Relaxed structures from a DFT study of vanadium (V, which isn't a vacancy) on Si's site in SiO2 (P3221)

They can include metastable forms and reference structures, such as a clean host or a free molecule. Learned potentials proposed many of the starting structures, and made any amorphous part.

A periodic cell (O48Si23V, charge +1), relaxed in r2SCAN:
72
Lattice="-4.9196 -8.521 0 -9.8392 0 0 0 0 -10.8317" pbc="T T T"
O -11.987 -6.006 -10.225
O -7.036 -6.01 -10.208
O -9.534 -1.802 -10.241
O -4.614 -1.742 -10.192
O -9.493 -6.725 -9.674
O -7.058 -2.51 -9.669
O -2.15 -2.504 -9.665
O -4.58 -6.767 -9.637
Si -10.954 -6.453 -9.085
Si -8.552 -2.374 -9.114
Si -6.059 -6.525 -9.027
Si -3.611 -2.253 -9.031
O -11.487 -7.892 -8.446
O -6.586 -7.908 -8.388
O -9.064 -3.719 -8.411
O -4.145 -3.638 -8.395
O -8.539 -1.23 -7.895
O -3.551 -1.142 -7.858
O -10.949 -5.424 -7.849
O -5.997 -5.414 -7.848
Si -10.001 -4.278 -7.208
Si -5.082 -4.243 -7.234
V -7.575 0 -7.223
Si -2.607 0.001 -7.222
O -8.471 -7.376 -6.587
O -13.459 -7.292 -6.55
O -10.916 -3.106 -6.596
O -6.031 -3.097 -6.593
O -1.668 -0.613 -6.055
O -9.066 -4.882 -6.045
O -4.145 -4.803 -6.031
O -6.573 -0.632 -5.997
Si -8.53 -6.267 -5.412
Si -6.035 -2.068 -5.357
Si -10.979 -1.996 -5.417
Si -3.632 -6.149 -5.331
O -11.977 -6.015 -4.775
O -7.069 -6.019 -4.777
O -9.5 -1.756 -4.806
O -4.576 -1.794 -4.766
O -9.532 -6.78 -4.25
O -4.613 -6.722 -4.204
O -7.069 -2.517 -4.217
O -2.117 -2.511 -4.236
Si -10.983 -6.537 -3.595
Si -6.097 -6.515 -3.587
Si -8.546 -2.269 -3.602
Si -3.575 -2.287 -3.585
O -11.537 -7.922 -2.986
O -6.6 -7.917 -2.979
O -9.082 -3.655 -2.99
O -4.126 -3.675 -2.973
O -10.928 -5.431 -2.424
O -6.037 -5.399 -2.423
O -8.483 -1.153 -2.438
O -3.541 -1.164 -2.427
Si -12.47 -8.52 -1.805
Si -7.534 -8.52 -1.805
Si -10.003 -4.262 -1.809
Si -5.082 -4.257 -1.801
O -13.402 -7.365 -1.175
O -8.46 -7.353 -1.185
O -10.959 -3.12 -1.19
O -6.007 -3.087 -1.19
O -4.164 -4.865 -0.619
O -9.049 -4.845 -0.636
O -6.621 -0.599 -0.623
O -1.684 -0.603 -0.628
Si -3.626 -6.251 -0.008
Si -8.495 -6.232 -0.025
Si -6.064 -1.984 -0.016
Si -1.18 -2.006 -0.024

A periodic cell (O48Si23V, charge -1, atomic moments summing to 1.9 μB), relaxed in r2SCAN:
72
Lattice="-4.9196 -8.521 0 -9.8392 0 0 0 0 -10.8317" pbc="T T T"
Si -13.421 -6.236 -10.82
Si -6.11 -1.986 -10.795
O -11.935 -5.968 -10.259
O -9.517 -1.902 -10.293
O -7.007 -5.98 -10.191
O -4.639 -1.745 -10.175
O -9.463 -6.702 -9.681
O -2.174 -2.524 -9.705
O -4.561 -6.701 -9.621
O -7.098 -2.541 -9.647
Si -10.968 -6.586 -9.095
Si -6.024 -6.459 -8.987
Si -8.601 -2.397 -9.041
Si -3.614 -2.246 -9.033
O -11.464 -8.022 -8.658
O -9.123 -3.848 -8.516
O -6.554 -7.851 -8.371
O -4.135 -3.608 -8.352
O -3.489 -1.118 -7.89
O -10.963 -5.539 -7.841
O -6.007 -5.326 -7.83
O -8.744 -1.395 -7.827
Si -10.019 -4.363 -7.27
Si -7.468 -8.52 -7.221
Si -5.101 -4.156 -7.171
V -7.649 -0.001 -7.221
O -8.408 -7.399 -6.555
O -13.661 -7.122 -6.621
O -10.926 -3.191 -6.615
O -6.043 -2.979 -6.602
O -9.057 -4.912 -6.087
O -1.636 -0.668 -6.071
O -4.207 -4.674 -5.925
O -6.548 -0.496 -5.782
Si -10.944 -2.061 -5.456
Si -8.534 -6.275 -5.409
Si -3.683 -6.125 -5.403
Si -6.049 -1.933 -5.347
O -12.018 -5.984 -4.797
O -9.481 -1.819 -4.822
O -4.545 -1.819 -4.761
O -7.094 -5.999 -4.737
O -9.559 -6.778 -4.267
O -2.088 -2.542 -4.254
O -4.598 -6.623 -4.152
O -7.017 -2.552 -4.184
Si -11.03 -6.536 -3.648
Si -6.08 -6.468 -3.569
Si -8.503 -2.284 -3.622
Si -3.546 -2.299 -3.603
O -11.555 -7.895 -2.961
O -6.557 -7.883 -2.96
O -9.065 -3.658 -2.991
O -4.093 -3.655 -2.922
O -10.923 -5.436 -2.464
O -3.484 -1.152 -2.458
O -8.498 -1.145 -2.467
O -6.061 -5.355 -2.396
Si -9.996 -4.285 -1.834
Si -5.076 -4.236 -1.778
Si -7.571 0 -1.805
Si -2.568 0 -1.805
O -8.404 -7.368 -1.155
O -10.981 -3.166 -1.216
O -13.417 -7.374 -1.144
O -6.003 -3.084 -1.15
O -9.015 -4.867 -0.689
O -4.147 -4.863 -0.618
O -6.639 -0.627 -0.647
O -1.641 -0.639 -0.648
Si -8.466 -6.223 -0.008
Si -11 -2.055 -0.042

A periodic cell (O48Si23V, charge -3, atomic moments summing to 1.9 μB), relaxed in r2SCAN:
72
Lattice="-4.9196 -8.521 0 -9.8392 0 0 0 0 -10.8317" pbc="T T T"
Si -8.658 -6.356 -10.681
Si -6.096 -1.564 -10.503
O -9.449 -1.919 -10.358
O -11.96 -6.283 -10.27
O -4.456 -1.593 -10.169
O -7.168 -6.06 -10.109
O -4.667 -6.722 -9.698
O -7.064 -2.65 -9.679
O -2.079 -2.488 -9.646
O -9.566 -6.938 -9.521
O -6.441 -0.287 -9.358
Si -8.532 -2.394 -9.069
Si -6.084 -6.473 -8.99
Si -3.543 -2.194 -9.014
Si -11.173 -7.034 -8.946
O -9.089 -3.83 -8.543
O -4.152 -3.56 -8.405
O -6.515 -7.863 -8.294
O -11.002 -5.519 -7.993
O -6.011 -5.313 -7.868
O -8.712 -1.33 -7.917
O -3.399 -1.165 -7.771
V -12.482 -8.399 -7.454
Si -10.059 -4.417 -7.388
Si -5.103 -4.135 -7.23
Si -2.465 -0.029 -7.129
O -10.944 -3.229 -6.687
O -6.045 -2.994 -6.605
O -8.278 -7.43 -6.41
O -13.687 -7.29 -6.425
O -9.088 -4.95 -6.167
O -4.196 -4.693 -6.022
O -1.531 -0.709 -6.006
O -6.466 -0.453 -5.93
Si -10.929 -2.17 -5.481
Si -8.537 -6.229 -5.378
Si -3.714 -6.119 -5.4
Si -6.044 -1.869 -5.414
O -12.045 -5.837 -4.839
O -9.473 -2.067 -4.824
O -4.541 -1.817 -4.782
O -7.17 -5.842 -4.603
O -9.606 -6.738 -4.28
O -2.109 -2.619 -4.296
O -6.982 -2.492 -4.203
O -4.643 -6.398 -4.082
Si -11.088 -6.453 -3.707
Si -8.466 -2.343 -3.603
Si -3.538 -2.274 -3.62
Si -6.101 -6.24 -3.444
O -11.724 -7.792 -3.111
O -6.544 -7.658 -2.806
O -8.932 -3.689 -2.823
O -4.079 -3.557 -2.831
O -8.584 -1.109 -2.57
O -3.373 -1.052 -2.575
O -10.935 -5.375 -2.511
O -6.084 -5.118 -2.288
Si -12.551 -8.494 -1.911
Si -7.48 -8.455 -1.764
Si -9.999 -4.306 -1.764
Si -5.048 -4.045 -1.604
O -13.543 -7.418 -1.213
O -10.989 -3.148 -1.218
O -8.501 -7.431 -1.069
O -5.817 -2.875 -0.902
O -6.561 -0.596 -0.936
O -4.057 -4.878 -0.612
O -1.629 -0.632 -0.641
O -9.206 -4.997 -0.548
Si -13.44 -6.311 -0.02
Si -10.955 -2.04 -0.032

A periodic cell (O48Si23V, charge -2, atomic moments summing to 1.1 μB), relaxed in r2SCAN:
72
Lattice="-4.9196 -8.521 0 -9.8392 0 0 0 0 -10.8317" pbc="T T T"
Si -8.654 -6.337 -10.715
Si -6.133 -1.601 -10.531
O -9.506 -1.869 -10.301
O -12.015 -6.251 -10.203
O -7.181 -6.052 -10.106
O -4.538 -1.534 -10.12
O -4.697 -6.764 -9.711
O -7.108 -2.611 -9.665
O -2.148 -2.474 -9.675
O -9.582 -6.941 -9.573
O -6.514 -0.196 -9.248
Si -11.15 -6.998 -8.978
Si -6.108 -6.509 -8.994
Si -8.582 -2.38 -9.047
Si -3.594 -2.187 -9.009
O -9.143 -3.815 -8.53
O -4.209 -3.567 -8.443
O -6.552 -7.9 -8.31
O -10.969 -5.615 -7.927
O -6.015 -5.363 -7.856
O -8.665 -1.317 -7.872
O -3.44 -1.188 -7.743
V -12.36 -8.48 -7.427
Si -10.062 -4.443 -7.353
Si -5.104 -4.178 -7.246
Si -2.489 -0.049 -7.124
O -10.967 -3.267 -6.668
O -13.529 -7.288 -6.552
O -6.051 -3.059 -6.577
O -8.292 -7.441 -6.406
O -9.073 -4.954 -6.153
O -4.14 -4.725 -6.078
O -1.536 -0.727 -6.016
O -6.39 -0.51 -6.01
Si -3.648 -6.141 -5.46
Si -10.931 -2.182 -5.477
Si -8.515 -6.235 -5.368
Si -6.015 -1.932 -5.402
O -12.006 -5.872 -4.842
O -9.468 -2.053 -4.834
O -4.525 -1.845 -4.781
O -7.135 -5.839 -4.627
O -9.572 -6.734 -4.252
O -2.092 -2.626 -4.278
O -4.624 -6.478 -4.192
O -6.988 -2.45 -4.196
Si -11.055 -6.453 -3.683
Si -8.479 -2.322 -3.598
Si -3.515 -2.268 -3.605
Si -6.054 -6.259 -3.49
O -11.676 -7.811 -3.095
O -6.51 -7.66 -2.83
O -8.931 -3.673 -2.823
O -4.05 -3.539 -2.797
O -8.58 -1.09 -2.557
O -3.375 -1.024 -2.59
O -10.939 -5.363 -2.496
O -6.018 -5.133 -2.336
Si -12.558 -8.464 -1.906
Si -7.471 -8.427 -1.79
Si -10.003 -4.28 -1.763
Si -5.045 -4.037 -1.604
O -13.526 -7.346 -1.246
O -10.984 -3.115 -1.217
O -8.497 -7.391 -1.114
O -5.847 -2.863 -0.919
O -6.626 -0.546 -0.847
O -4.089 -4.84 -0.558
O -1.649 -0.6 -0.643
O -9.213 -4.965 -0.539
Si -3.639 -6.289 -0.008
Si -10.994 -2.01 -0.03

A periodic cell (O48Si23V, charge -2, atomic moments summing to 2.7 μB), relaxed in r2SCAN:
72
Lattice="-4.9196 -8.521 0 -9.8392 0 0 0 0 -10.8317" pbc="T T T"
Si -13.413 -6.235 -10.796
Si -8.467 -6.227 -10.823
Si -6.133 -1.981 -10.773
O -9.502 -1.973 -10.381
O -11.92 -5.965 -10.264
O -7.012 -5.964 -10.168
O -4.651 -1.738 -10.171
O -9.46 -6.73 -9.682
O -7.124 -2.566 -9.652
O -2.185 -2.528 -9.737
O -4.564 -6.641 -9.592
Si -10.987 -6.683 -9.103
Si -8.645 -2.407 -9.052
Si -3.612 -2.232 -9.04
Si -6.019 -6.405 -8.948
O -11.49 -8.127 -8.787
O -9.14 -3.901 -8.573
O -6.543 -7.803 -8.345
O -4.137 -3.577 -8.332
O -10.958 -5.617 -7.852
O -8.896 -1.411 -7.884
O -3.454 -1.098 -7.914
O -6.036 -5.244 -7.815
Si -10.023 -4.419 -7.32
Si -2.509 -0.004 -7.212
Si -5.119 -4.086 -7.14
V -7.642 -0.017 -7.147
O -13.801 -7.071 -6.63
O -10.931 -3.256 -6.636
O -6.034 -2.869 -6.596
O -8.376 -7.432 -6.514
O -9.048 -4.938 -6.125
O -1.614 -0.718 -6.078
O -4.24 -4.608 -5.884
O -6.46 -0.377 -5.575
Si -10.908 -2.116 -5.488
Si -8.539 -6.282 -5.406
Si -3.724 -6.102 -5.432
Si -6.012 -1.848 -5.3
O -9.441 -1.881 -4.858
O -12.051 -5.957 -4.817
O -4.479 -1.851 -4.759
O -7.113 -5.985 -4.707
O -9.577 -6.764 -4.271
O -2.035 -2.579 -4.255
O -6.971 -2.562 -4.158
O -4.594 -6.56 -4.117
Si -11.065 -6.532 -3.684
Si -6.079 -6.44 -3.554
Si -8.47 -2.295 -3.634
Si -3.494 -2.329 -3.604
O -6.538 -7.87 -2.957
O -9.036 -3.658 -2.978
O -11.587 -7.857 -2.938
O -4.068 -3.665 -2.904
O -10.93 -5.425 -2.503
O -3.43 -1.171 -2.463
O -8.515 -1.128 -2.503
O -6.076 -5.335 -2.371
Si -10 -4.295 -1.85
Si -12.516 -8.516 -1.803
Si -7.463 -8.52 -1.807
Si -5.065 -4.229 -1.764
O -11.013 -3.184 -1.256
O -8.374 -7.367 -1.151
O -13.447 -7.394 -1.104
O -5.984 -3.076 -1.134
O -9.035 -4.89 -0.699
O -6.654 -0.646 -0.673
O -1.619 -0.643 -0.654
O -4.132 -4.867 -0.618
Si -11.001 -2.079 -0.073

A periodic cell (O48Si23V, atomic moments summing to 0.9 μB), relaxed in r2SCAN:
72
Lattice="-4.9196 -8.521 0 -9.8392 0 0 0 0 -10.8317" pbc="T T T"
Si -6.092 -1.987 -10.814
O -11.956 -5.993 -10.238
O -7.026 -5.998 -10.2
O -9.532 -1.82 -10.225
O -4.63 -1.742 -10.181
O -9.478 -6.718 -9.668
O -2.165 -2.514 -9.686
O -4.573 -6.733 -9.637
O -7.084 -2.502 -9.639
Si -10.96 -6.519 -9.077
Si -6.042 -6.494 -9.011
Si -8.578 -2.368 -9.044
Si -3.614 -2.25 -9.031
O -11.48 -7.952 -8.542
O -9.096 -3.783 -8.466
O -6.567 -7.882 -8.379
O -4.139 -3.626 -8.377
O -3.519 -1.132 -7.872
O -10.957 -5.474 -7.84
O -6.003 -5.373 -7.843
O -8.645 -1.348 -7.778
Si -7.498 -8.52 -7.221
Si -10.009 -4.315 -7.237
Si -5.091 -4.204 -7.207
V -7.616 -0.001 -7.221
O -13.566 -7.174 -6.667
O -8.438 -7.385 -6.573
O -10.921 -3.144 -6.604
O -6.038 -3.044 -6.604
O -9.061 -4.892 -6.063
O -1.649 -0.637 -6.061
O -4.181 -4.74 -5.976
O -6.565 -0.569 -5.896
Si -8.535 -6.269 -5.411
Si -3.66 -6.156 -5.4
Si -10.962 -2.026 -5.433
Si -6.041 -2.002 -5.364
O -12.005 -6.023 -4.805
O -7.086 -6.008 -4.755
O -9.493 -1.79 -4.806
O -4.559 -1.804 -4.773
O -9.55 -6.78 -4.262
O -4.614 -6.704 -4.219
O -7.036 -2.531 -4.204
O -2.105 -2.525 -4.245
Si -11.012 -6.534 -3.629
Si -6.082 -6.499 -3.589
Si -8.517 -2.279 -3.612
Si -3.564 -2.287 -3.598
O -11.544 -7.905 -2.971
O -6.577 -7.9 -2.968
O -9.059 -3.66 -2.987
O -4.114 -3.654 -2.945
O -10.934 -5.417 -2.462
O -8.486 -1.151 -2.451
O -6.026 -5.385 -2.42
O -3.515 -1.152 -2.447
Si -9.997 -4.273 -1.824
Si -5.075 -4.247 -1.787
Si -7.558 0.001 -1.805
Si -2.59 0 -1.805
O -13.406 -7.368 -1.161
O -8.437 -7.368 -1.165
O -10.947 -3.133 -1.193
O -6.013 -3.1 -1.152
O -9.04 -4.868 -0.664
O -4.143 -4.86 -0.621
O -6.628 -0.615 -0.636
O -1.66 -0.62 -0.639
Si -13.437 -6.242 0.001
Si -8.486 -6.235 -0.013
Si -11.002 -2.022 -0.022

A periodic cell (O108Si53V, charge +1), relaxed in r2SCAN:
162
Lattice="7.3794 -4.2605 -10.8317 0 8.521 -10.8317 7.3794 4.2605 10.8317" pbc="T T T"
O 8.669 5.492 -17.383
O 5.725 3.643 -16.893
Si 6.237 2.254 -16.256
O 7.715 2.493 -15.634
O 7.686 6.066 -15.033
Si 8.675 1.988 -14.431
Si 6.201 6.276 -14.411
Si 11.157 6.257 -14.433
O 8.139 0.609 -13.805
O 5.699 4.878 -13.795
O 10.608 4.872 -13.819
O 8.741 3.117 -13.282
O 11.204 7.375 -13.274
O 6.266 7.39 -13.248
Si 7.198 -0.001 -12.637
Si 4.762 4.253 -12.634
Si 9.678 4.263 -12.639
O 6.274 1.154 -12.002
O 3.825 5.407 -12.002
O 8.751 5.418 -12.005
O 8.136 -0.613 -11.468
O 10.617 3.649 -11.477
O 5.694 3.653 -11.461
O 3.225 7.908 -11.454
O 8.162 7.917 -11.466
O 13.076 7.902 -11.477
Si 13.58 6.505 -10.862
Si 8.674 -1.991 -10.843
Si 6.224 2.267 -10.829
Si 3.776 6.524 -10.842
Si 8.691 6.531 -10.832
O 7.691 2.5 -10.202
O 5.224 6.768 -10.187
O 10.154 6.762 -10.197
O 5.233 1.762 -9.656
O 10.152 1.757 -9.673
O 2.777 6.012 -9.66
O 7.691 6.024 -9.666
O 12.611 6.011 -9.671
O 7.715 -2.497 -9.639
Si 1.281 6.141 -9.11
Si 6.237 -2.256 -9.018
Si 3.766 1.991 -9.026
Si 8.691 2.003 -9.035
Si 6.233 6.258 -9.026
Si 11.149 6.255 -9.028
O 3.269 9.157 -8.451
O 8.162 0.619 -8.39
O 5.697 4.876 -8.391
O 10.625 4.871 -8.393
O 8.166 9.133 -8.392
O 13.106 9.136 -8.379
O 3.827 3.114 -7.859
O 8.751 3.114 -7.864
O 1.289 7.288 -7.891
O 6.287 7.378 -7.859
O 11.226 7.372 -7.862
O 6.306 -1.147 -7.842
Si 7.21 0.035 -7.227
Si 4.771 4.253 -7.229
Si 9.688 4.261 -7.226
V 2.262 8.521 -7.221
Si 7.235 8.52 -7.221
Si 12.156 8.52 -7.221
O 11.206 1.145 -6.584
O 6.272 1.178 -6.596
O 3.822 5.408 -6.588
O 8.756 5.414 -6.593
O 13.686 5.407 -6.602
O 6.288 9.664 -6.585
O 11.227 9.669 -6.58
O 0.781 3.639 -6.051
O 10.621 3.65 -6.056
O 3.245 -0.612 -6.048
O 8.151 -0.54 -6.028
O 5.69 3.664 -6.04
O 3.268 7.882 -5.991
O 8.163 7.906 -6.049
Si 3.771 -1.996 -5.413
Si 1.312 2.255 -5.408
Si 6.223 2.277 -5.407
Si 11.145 2.268 -5.417
Si 3.807 6.438 -5.358
Si 8.707 6.524 -5.42
Si 8.661 -1.882 -5.332
O 5.233 -1.753 -4.771
O 10.157 -1.753 -4.783
O 2.772 2.501 -4.769
O 7.688 2.504 -4.777
O 12.612 2.496 -4.787
O 5.261 6.722 -4.768
O 10.173 6.757 -4.791
O 10.148 1.756 -4.251
O 5.226 10.272 -4.255
O 5.231 1.762 -4.241
O 2.773 5.997 -4.219
O 7.726 6.007 -4.24
O 12.629 6.017 -4.248
O 10.155 10.277 -4.245
Si 3.769 1.993 -3.602
Si 8.689 1.998 -3.61
Si 13.603 1.992 -3.614
Si 6.272 6.226 -3.595
Si 11.16 6.249 -3.615
Si 8.691 10.509 -3.61
O 3.24 0.61 -2.964
O 8.161 0.604 -2.983
O 13.076 0.605 -2.981
O 5.717 4.848 -2.978
O 10.631 4.866 -2.978
O 8.164 9.124 -2.974
O 3.834 3.108 -2.431
O 8.758 3.108 -2.438
O 13.653 3.105 -2.442
O 6.307 7.348 -2.438
O 11.215 7.365 -2.446
O 8.75 11.624 -2.439
Si 2.298 -0.003 -1.804
Si 7.229 0.009 -1.801
Si 12.141 0.007 -1.809
Si 4.772 4.26 -1.805
Si 9.695 4.26 -1.805
Si 7.229 8.511 -1.808
O 1.361 1.143 -1.162
O 6.308 1.173 -1.174
O 11.216 1.157 -1.167
O 3.834 5.412 -1.18
O 8.758 5.412 -1.172
O 6.266 9.652 -1.194
O 5.715 3.671 -0.63
O 10.629 3.653 -0.631
O 8.158 7.915 -0.625
Si 6.272 2.293 -0.015
Si 11.16 2.27 0.004
Si 3.769 6.526 -0.009
Si 8.688 6.522 0.001
O 2.772 2.521 0.609
O 7.726 2.511 0.63
O 12.63 2.5 0.637
O 5.231 6.757 0.63
O 10.148 6.763 0.642
O 7.685 10.975 0.592
O 5.261 1.796 1.158
O 10.174 1.761 1.181
O 7.688 6.015 1.167
Si 3.806 2.081 1.747
Si 8.708 1.994 1.81
Si 6.223 6.242 1.797
O 5.692 4.855 2.43
O 10.625 4.869 2.446
O 8.153 9.059 2.418
O 3.821 3.112 2.976
O 8.757 3.107 2.981
O 6.271 7.343 2.984
Si 4.77 4.267 3.618
Si 9.689 4.258 3.615
Si 7.21 8.484 3.616
O 8.752 5.405 4.252
O 5.695 3.643 4.782
Si 6.233 2.261 5.415
O 7.692 2.493 6.054
O 7.69 6.018 6.591

A periodic cell (O108Si53V, charge -1, atomic moments summing to 1.9 μB), relaxed in r2SCAN:
162
Lattice="7.3794 -4.2605 -10.8317 0 8.521 -10.8317 7.3794 4.2605 10.8317" pbc="T T T"
O 8.47 5.663 -17.456
O 5.734 3.61 -16.9
Si 6.273 2.221 -16.286
O 7.73 2.443 -15.637
O 7.697 6.155 -14.969
Si 11.101 6.28 -14.478
Si 8.718 1.97 -14.446
Si 6.213 6.314 -14.387
O 8.146 0.606 -13.799
O 5.702 4.915 -13.771
O 10.591 4.91 -13.801
O 8.743 3.111 -13.294
O 11.181 7.396 -13.299
O 6.224 7.432 -13.217
Si 9.665 4.267 -12.651
Si 7.206 0.001 -12.637
Si 4.762 4.272 -12.625
O 6.268 1.146 -11.992
O 3.803 5.389 -11.975
O 8.726 5.402 -11.989
O 8.144 -0.605 -11.474
O 10.606 3.649 -11.485
O 5.698 3.652 -11.462
O 3.209 7.873 -11.471
O 8.15 7.918 -11.464
O 13.08 7.868 -11.502
Si 6.215 2.266 -10.826
Si 11.138 2.266 -10.849
Si 3.721 6.504 -10.795
Si 8.666 6.526 -10.831
O 7.682 2.492 -10.198
O 5.194 6.746 -10.179
O 10.128 6.767 -10.191
O 5.216 1.786 -9.651
O 10.141 1.762 -9.679
O 7.665 6.022 -9.669
O 12.593 5.998 -9.705
O 7.729 -2.444 -9.638
O 2.732 5.973 -9.638
Si 6.273 -2.22 -8.988
Si 3.76 2.025 -8.999
Si 8.685 2.001 -9.03
Si 1.225 6.13 -9.047
Si 6.206 6.261 -9.019
Si 11.151 6.268 -9.042
O 3.271 9.055 -8.635
O 8.162 0.635 -8.358
O 5.69 4.881 -8.364
O 10.631 4.887 -8.394
O 8.176 9.14 -8.389
O 13.114 9.173 -8.374
O 8.75 3.134 -7.879
O 6.307 7.377 -7.86
O 11.249 7.393 -7.888
O 6.293 -1.091 -7.828
O 3.813 3.144 -7.835
O 1.088 7.123 -7.822
Si 7.204 0.073 -7.178
Si 4.729 4.312 -7.191
Si 9.697 4.264 -7.233
V 2.171 8.522 -7.221
Si 7.238 8.522 -7.221
Si 12.193 8.522 -7.221
O 11.193 1.119 -6.608
O 6.236 1.248 -6.626
O 8.773 5.413 -6.587
O 13.673 5.354 -6.616
O 3.804 5.472 -6.577
O 6.307 9.666 -6.582
O 11.25 9.65 -6.554
O 0.78 3.625 -6.083
O 10.63 3.628 -6.079
O 8.174 7.902 -6.051
O 3.25 -0.626 -6.048
O 5.656 3.706 -6.007
O 8.082 -0.409 -5.909
O 3.269 7.987 -5.806
Si 3.772 -2.007 -5.399
Si 8.606 -1.868 -5.397
Si 11.14 2.237 -5.443
Si 1.305 2.26 -5.412
Si 6.197 2.311 -5.409
Si 8.716 6.523 -5.414
Si 3.775 6.56 -5.358
O 10.111 -1.712 -4.803
O 2.761 2.498 -4.763
O 7.663 2.528 -4.769
O 12.595 2.476 -4.79
O 5.286 6.683 -4.782
O 10.185 6.759 -4.792
O 5.214 -1.737 -4.737
O 10.129 1.756 -4.277
O 12.643 6.003 -4.273
O 5.194 10.298 -4.262
O 10.129 10.276 -4.25
O 5.217 1.763 -4.243
O 2.818 5.944 -4.182
O 7.749 5.992 -4.234
Si 3.759 1.994 -3.594
Si 8.676 2.004 -3.621
Si 13.595 1.996 -3.615
Si 6.271 6.199 -3.617
Si 11.188 6.253 -3.626
Si 8.667 10.516 -3.611
O 3.229 0.611 -2.956
O 8.152 0.626 -2.967
O 13.079 0.609 -2.979
O 5.737 4.82 -2.978
O 10.652 4.879 -2.972
O 8.151 9.125 -2.975
O 8.78 3.119 -2.452
O 13.646 3.116 -2.45
O 11.242 7.374 -2.462
O 8.726 11.642 -2.454
O 3.838 3.105 -2.422
O 6.317 7.308 -2.443
Si 2.286 -0.005 -1.792
Si 7.215 0.034 -1.789
Si 12.141 -0.009 -1.817
Si 4.778 4.261 -1.805
Si 9.716 4.262 -1.805
Si 7.214 8.489 -1.82
O 1.364 1.152 -1.15
O 6.318 1.214 -1.169
O 11.242 1.151 -1.15
O 3.838 5.417 -1.189
O 8.781 5.406 -1.159
O 6.221 9.612 -1.227
O 10.649 3.644 -0.636
O 5.735 3.701 -0.63
O 8.147 7.897 -0.64
Si 6.212 10.729 -0.056
Si 1.337 2.291 0.004
Si 6.27 2.322 0.007
Si 11.187 2.269 0.016
Si 8.675 6.519 0.012
O 7.696 10.887 0.525
O 7.748 2.528 0.624
O 2.817 2.578 0.573
O 5.217 6.757 0.631
O 12.642 2.518 0.662
O 10.127 6.767 0.667
O 5.285 1.837 1.172
O 10.185 1.762 1.182
O 7.663 5.993 1.159
Si 3.775 1.962 1.748
Si 8.716 1.998 1.805
Si 6.196 6.21 1.798
O 8.084 8.932 2.3
O 5.657 4.815 2.397
O 10.631 4.894 2.469
O 3.804 3.051 2.966
O 8.772 3.11 2.975
O 6.235 7.276 3.014
Si 4.729 4.211 3.581
Si 9.697 4.258 3.623
Si 7.203 8.449 3.568
O 8.75 5.388 4.268
O 5.688 3.64 4.755
Si 6.206 2.262 5.41
O 7.665 2.5 6.059
O 7.682 6.029 6.588
